Relaxed structures: Zr2PdAl

Films of Zr2PdAl with (110) faces were cut to different thicknesses. Each has the bulk's composition, and bare surfaces. The in-plane lattice was held at the bulk's, and all atoms relaxed.

Zr2PdAl (P4/mmm), relaxed in r2SCAN+D3(BJ):
{"group": "P4/mmm", "cell": {"a": 3.017, "c": 8.015}, "sites": [["Al", "1d", 0.5, 0.5, 0.5], ["Pd", "1c", 0.5, 0.5, 0], ["Zr", "2g", 0, 0, 0.2455]]}

The (110) surface of Zr2PdAl (P4/mmm), 4.2 Å film, relaxed in r2SCAN:
8
Lattice="8.0383 0 0 0 4.3005 0 0 0 15.1238" pbc="T T F"
Zr 1.9 2.15 6.436
Zr 6.138 2.15 6.436
Pd 0 0 6.69
Al 4.019 0 6.67
Pd 0 2.15 8.434
Al 4.019 2.15 8.454
Zr 1.9 0 8.688
Zr 6.138 0 8.688

The (110) surface of Zr2PdAl (P4/mmm), 4.2 Å film, relaxed in PBEsol:
8
Lattice="8.0181 0 0 0 4.2512 0 0 0 15.1238" pbc="T T F"
Zr 1.884 2.126 6.448
Zr 6.134 2.126 6.448
Pd 0 0 6.693
Al 4.009 0 6.672
Pd 0 2.126 8.43
Al 4.009 2.126 8.451
Zr 1.884 0 8.676
Zr 6.134 0 8.676

The (110) surface of Zr2PdAl (P4/mmm), 4.2 Å film, relaxed in r2SCAN+D3(BJ):
8
Lattice="8.0136 0 0 0 4.2677 0 0 0 15.1238" pbc="T T F"
Zr 1.9 2.134 6.427
Zr 6.114 2.134 6.427
Pd 0 0 6.681
Al 4.007 0 6.665
Pd 0 2.134 8.442
Al 4.007 2.134 8.459
Zr 1.9 0 8.697
Zr 6.114 0 8.697

The (110) surface of Zr2PdAl (P4/mmm), 6.4 Å film, relaxed in r2SCAN:
12
Lattice="8.0383 0 0 0 4.3005 0 0 0 17.2476" pbc="T T F"
Al 4.019 0 6.544
Zr 1.823 2.15 6.483
Zr 6.216 2.15 6.483
Pd 0 0 6.598
Zr 2.012 0 8.624
Zr 6.026 0 8.624
Pd 0 2.15 8.624
Al 4.019 2.15 8.624
Pd 0 0 10.65
Al 4.019 0 10.704
Zr 1.823 2.15 10.765
Zr 6.216 2.15 10.765

The (110) surface of Zr2PdAl (P4/mmm), 6.4 Å film, relaxed in PBEsol:
12
Lattice="8.0181 0 0 0 4.2512 0 0 0 17.2476" pbc="T T F"
Al 4.009 0 6.546
Zr 1.807 2.126 6.506
Zr 6.211 2.126 6.506
Pd 0 0 6.625
Zr 2.012 0 8.624
Zr 6.007 0 8.624
Pd 0 2.126 8.624
Al 4.009 2.126 8.624
Pd 0 0 10.622
Al 4.009 0 10.702
Zr 1.807 2.126 10.741
Zr 6.211 2.126 10.741

The (110) surface of Zr2PdAl (P4/mmm), 6.4 Å film, relaxed in r2SCAN+D3(BJ):
12
Lattice="8.0136 0 0 0 4.2677 0 0 0 17.2476" pbc="T T F"
Al 4.007 0 6.542
Zr 1.822 2.134 6.473
Zr 6.192 2.134 6.473
Pd 0 0 6.592
Zr 2.01 0 8.624
Zr 6.004 0 8.624
Pd 0 2.134 8.624
Al 4.007 2.134 8.624
Pd 0 0 10.655
Al 4.007 0 10.706
Zr 1.822 2.134 10.774
Zr 6.192 2.134 10.774

The (110) surface of Zr2PdAl (P4/mmm), 8.5 Å film, relaxed in r2SCAN:
16
Lattice="8.0383 0 0 0 4.3005 0 0 0 19.3713" pbc="T T F"
Zr 1.793 2.15 6.428
Zr 6.245 2.15 6.428
Al 4.019 0 6.528
Pd 0 0 6.626
Al 4.019 2.15 8.477
Zr 2.013 0 8.63
Zr 6.025 0 8.63
Pd 0 2.15 8.591
Zr 2.013 2.15 10.742
Zr 6.025 2.15 10.742
Pd 0 0 10.781
Al 4.019 0 10.894
Pd 0 2.15 12.746
Al 4.019 2.15 12.844
Zr 1.793 0 12.943
Zr 6.245 0 12.943

The (110) surface of Zr2PdAl (P4/mmm), 8.5 Å film, relaxed in PBEsol:
16
Lattice="8.0181 0 0 0 4.2512 0 0 0 19.3713" pbc="T T F"
Al 4.009 0 6.544
Zr 1.774 2.126 6.465
Zr 6.245 2.126 6.465
Pd 0 0 6.68
Al 4.009 2.126 8.481
Zr 2.014 0 8.644
Zr 6.004 0 8.644
Pd 0 2.126 8.625
Pd 0 0 10.747
Zr 2.014 2.126 10.727
Zr 6.004 2.126 10.727
Al 4.009 0 10.89
Pd 0 2.126 12.692
Al 4.009 2.126 12.827
Zr 1.774 0 12.907
Zr 6.245 0 12.907

The (110) surface of Zr2PdAl (P4/mmm), 8.5 Å film, relaxed in r2SCAN+D3(BJ):
16
Lattice="8.0136 0 0 0 4.2677 0 0 0 19.3713" pbc="T T F"
Zr 1.793 2.134 6.422
Zr 6.221 2.134 6.422
Al 4.007 0 6.529
Pd 0 0 6.632
Al 4.007 2.134 8.48
Zr 2.011 0 8.632
Zr 6.002 0 8.632
Pd 0 2.134 8.602
Zr 2.011 2.134 10.74
Zr 6.002 2.134 10.74
Pd 0 0 10.77
Al 4.007 0 10.892
Pd 0 2.134 12.74
Al 4.007 2.134 12.843
Zr 1.793 0 12.95
Zr 6.221 0 12.95

The (110) surface of Zr2PdAl (P4/mmm), 10.6 Å film, relaxed in r2SCAN:
20
Lattice="8.0383 0 0 0 4.3005 0 0 0 21.4951" pbc="T T F"
Zr 1.809 2.15 6.438
Zr 6.23 2.15 6.438
Al 4.019 0 6.507
Pd 0 0 6.609
Al 4.019 2.15 8.48
Zr 2.01 0 8.601
Zr 6.028 0 8.601
Pd 0 2.15 8.589
Pd 0 0 10.748
Al 4.019 0 10.748
Zr 1.966 2.15 10.748
Zr 6.073 2.15 10.748
Zr 2.01 0 12.894
Zr 6.028 0 12.894
Pd 0 2.15 12.907
Al 4.019 2.15 13.015
Pd 0 0 14.886
Al 4.019 0 14.988
Zr 1.809 2.15 15.057
Zr 6.23 2.15 15.057

The (110) surface of Zr2PdAl (P4/mmm), 10.6 Å film, relaxed in PBEsol:
20
Lattice="8.0181 0 0 0 4.2512 0 0 0 21.4951" pbc="T T F"
Al 4.009 0 6.535
Zr 1.793 2.126 6.485
Zr 6.225 2.126 6.485
Pd 0 0 6.661
Al 4.009 2.126 8.505
Zr 2.004 0 8.624
Zr 6.014 0 8.624
Pd 0 2.126 8.62
Pd 0 0 10.748
Al 4.009 0 10.748
Zr 1.951 2.126 10.748
Zr 6.067 2.126 10.748
Zr 2.004 0 12.871
Zr 6.014 0 12.871
Pd 0 2.126 12.876
Al 4.009 2.126 12.99
Pd 0 0 14.834
Al 4.009 0 14.961
Zr 1.793 2.126 15.01
Zr 6.225 2.126 15.01

The (110) surface of Zr2PdAl (P4/mmm), 10.6 Å film, relaxed in r2SCAN+D3(BJ):
20
Lattice="8.0136 0 0 0 4.2677 0 0 0 21.4951" pbc="T T F"
Zr 1.807 2.134 6.439
Zr 6.207 2.134 6.439
Al 4.007 0 6.516
Pd 0 0 6.618
Al 4.007 2.134 8.488
Zr 2.007 0 8.609
Zr 6.007 0 8.609
Pd 0 2.134 8.604
Pd 0 0 10.748
Al 4.007 0 10.748
Zr 1.964 2.134 10.748
Zr 6.049 2.134 10.748
Zr 2.007 0 12.886
Zr 6.007 0 12.886
Pd 0 2.134 12.892
Al 4.007 2.134 13.007
Pd 0 0 14.877
Al 4.007 0 14.979
Zr 1.807 2.134 15.056
Zr 6.207 2.134 15.056
